Computed properties of MgLa6Al (P4/mmm)

The starting structure is that of La3Al (Pm-3m), with half of the Al replaced by Mg in one ordered arrangement.

How was it computed?
PBEsol: plane-wave DFT, gave the structure
PET-OMAD-S: machine-learned potential, relaxed for itself
r2SCAN+D3(BJ)-ATM: meta-GGA DFT, relaxed for itself

Computing times, on virtual CPUs of a shared Intel Xeon (Granite Rapids) server
Method | k-points | One run
PBEsol | 8×8×4 | 1.9 min on 1 CPU
r2SCAN+D3(BJ)-ATM | 8×8×4 | 2.2 min on 1 CPU
PET-OMAD-S | n/a | under 1 s on 1 CPU
One run is the wall time to compute the 8-atom cell from scratch, at fixed geometry with those k-points, plus any analysis of its bands, orbitals and charges, which differs between methods.

The density of states is a broadened average over interpolated bands, and can be 20% or more from the value at the Fermi level itself. The k-mesh alone can make changes of about 3% in the density of states, so its trend here is hardly resolved.

Where are the atoms?
data_MgLa6Al
_symmetry_space_group_name_H-M 'P4/mmm'
_symmetry_Int_Tables_number 123
_cell_length_a 4.951
_cell_length_b 4.951
_cell_length_c 9.898
_cell_angle_alpha 90
_cell_angle_beta 90
_cell_angle_gamma 90
loop_
_atom_site_label
_atom_site_fract_x
_atom_site_fract_y
_atom_site_fract_z
Mg1 0 0 0.5
Al1 0 0 0
La1 0.5 0.5 0
La2 0 0.5 0.2413
La3 0.5 0.5 0.5

What does the calculation predict?
Property | Method and value
Formation energy (eV/atom) | PBEsol gives −0.110, PET-OMAD-S gives −0.191, r2SCAN+D3(BJ)-ATM gives −0.131
Volume per atom (Å³) | PBEsol gives 30.33, PET-OMAD-S gives 30.48, r2SCAN+D3(BJ)-ATM gives 31.71
Bulk modulus (GPa) | PBEsol gives 38, PET-OMAD-S gives 35
Density of states at E_F (states/eV per atom) | PBEsol gives 1.28, r2SCAN+D3(BJ)-ATM gives 1.23

It has no band gap in PBEsol, and the states at the Fermi level are mainly La d.

What is known of its stability?
At 0 K, PBEsol finds no imaginary vibration at the zone centre, though r2SCAN+D3(BJ)-ATM finds a vibration that is very soft or unstable.